Relaxed structures: Sc2InAl2N5

The Al and In atoms of Sc2InAl2N5 were arranged in different patterns on the sites that they share. All patterns used one cell of 20 atoms with 6 of these sites, and the atoms and the lattice relaxed.

Sc2InAl2N5 (R-3m), R-3m order with 0% unlike pairs, relaxed in PBEsol (VASP):
{"group": "R-3m", "cell": {"a": 3.089, "c": 37.544}, "sites": [["Al", "6c", 0, 0, 0.3025], ["In", "3b", 0, 0, 0.5], ["N", "3a", 0, 0, 0], ["N", "6c", 0, 0, 0.204], ["N", "6c", 0, 0, 0.394], ["Sc", "6c", 0, 0, 0.0955]]}

Sc2InAl2N5 (R3m), R3m order with 25% unlike pairs, relaxed in PBEsol (VASP):
{"group": "R3m", "cell": {"a": 3.086, "c": 37.553}, "sites": [["Al", "3a", 0, 0, 0.4986], ["Al", "3a", 0, 0, 0.7024], ["In", "3a", 0, 0, 0.3012], ["N", "3a", 0, 0, 0.0065], ["N", "3a", 0, 0, 0.1954], ["N", "3a", 0, 0, 0.3991], ["N", "3a", 0, 0, 0.5974], ["N", "3a", 0, 0, 0.8021], ["Sc", "3a", 0, 0, 0.1005], ["Sc", "3a", 0, 0, 0.8968]]}

Sc2InAl2N5 (R-3m), R-3m order with 25% unlike pairs, relaxed in PBEsol (VASP):
{"group": "R-3m", "cell": {"a": 3.086, "c": 75.107}, "sites": [["Al", "3a", 0, 0, 0], ["Al", "3b", 0, 0, 0.5], ["Al", "6c", 0, 0, 0.1019], ["In", "6c", 0, 0, 0.4013], ["N", "6c", 0, 0, 0.0493], ["N", "6c", 0, 0, 0.1517], ["N", "6c", 0, 0, 0.2461], ["N", "6c", 0, 0, 0.3483], ["N", "6c", 0, 0, 0.4502], ["Sc", "6c", 0, 0, 0.1991], ["Sc", "6c", 0, 0, 0.3009]]}

Sc2InAl2N5 (R3m), R3m order with 12% unlike pairs, relaxed in PBEsol (VASP):
{"group": "R3m", "cell": {"a": 3.088, "c": 75.098}, "sites": [["Al", "3a", 0, 0, 0.1501], ["Al", "3a", 0, 0, 0.2519], ["Al", "3a", 0, 0, 0.3475], ["Al", "3a", 0, 0, 0.65], ["In", "3a", 0, 0, 0.7488], ["In", "3a", 0, 0, 0.8506], ["N", "3a", 0, 0, 0.1007], ["N", "3a", 0, 0, 0.2026], ["N", "3a", 0, 0, 0.3017], ["N", "3a", 0, 0, 0.3967], ["N", "3a", 0, 0, 0.4981], ["N", "3a", 0, 0, 0.6002], ["N", "3a", 0, 0, 0.6957], ["N", "3a", 0, 0, 0.8017], ["N", "3a", 0, 0, 0.9036], ["N", "3a", 0, 0, 0.9987], ["Sc", "3a", 0, 0, 0.0465], ["Sc", "3a", 0, 0, 0.451], ["Sc", "3a", 0, 0, 0.5529], ["Sc", "3a", 0, 0, 0.951]]}
